Relaxed structures: SrCaTi2O6

Biaxial strain was applied to SrCaTi2O6 in the (001) plane. Positive strain is tensile. The atoms and the rest of the lattice relaxed, so that the only stress is the imposed one.

SrCaTi2O6 (I-42m), -1.5% biaxial strain in the (001) plane, relaxed in PBEsol (Quantum ESPRESSO):
{"group": "I-42m", "cell": {"a": 5.326, "c": 7.892}, "sites": [["Ca", "2b", 0, 0, 0.5], ["O", "4c", 0, 0.5, 0], ["O", "8i", 0.1969, 0.1969, 0.2609], ["Sr", "2a", 0, 0, 0], ["Ti", "4d", 0, 0.5, 0.25]]}

SrCaTi2O6 (I-42m), -3% biaxial strain in the (001) plane, relaxed in PBEsol (Quantum ESPRESSO):
{"group": "I-42m", "cell": {"a": 5.245, "c": 7.982}, "sites": [["Ca", "2b", 0, 0, 0.5], ["O", "4c", 0, 0.5, 0], ["O", "8i", 0.1919, 0.1919, 0.262], ["Sr", "2a", 0, 0, 0], ["Ti", "4d", 0, 0.5, 0.25]]}

SrCaTi2O6 (I-42m), -4.5% biaxial strain in the (001) plane, relaxed in PBEsol (Quantum ESPRESSO):
{"group": "I-42m", "cell": {"a": 5.164, "c": 8.082}, "sites": [["Ca", "2b", 0, 0, 0.5], ["O", "4c", 0, 0.5, 0], ["O", "8i", 0.1869, 0.1869, 0.2633], ["Sr", "2a", 0, 0, 0], ["Ti", "4d", 0, 0.5, 0.25]]}

SrCaTi2O6 (I-42m), -4.5% biaxial strain in the (001) plane, other dimensions held, relaxed in PBEsol (Quantum ESPRESSO):
{"group": "I-42m", "cell": {"a": 5.164, "c": 7.808}, "sites": [["Ca", "2b", 0, 0, 0.5], ["O", "4c", 0, 0.5, 0], ["O", "8i", 0.1887, 0.1887, 0.2624], ["Sr", "2a", 0, 0, 0], ["Ti", "4d", 0, 0.5, 0.25]]}
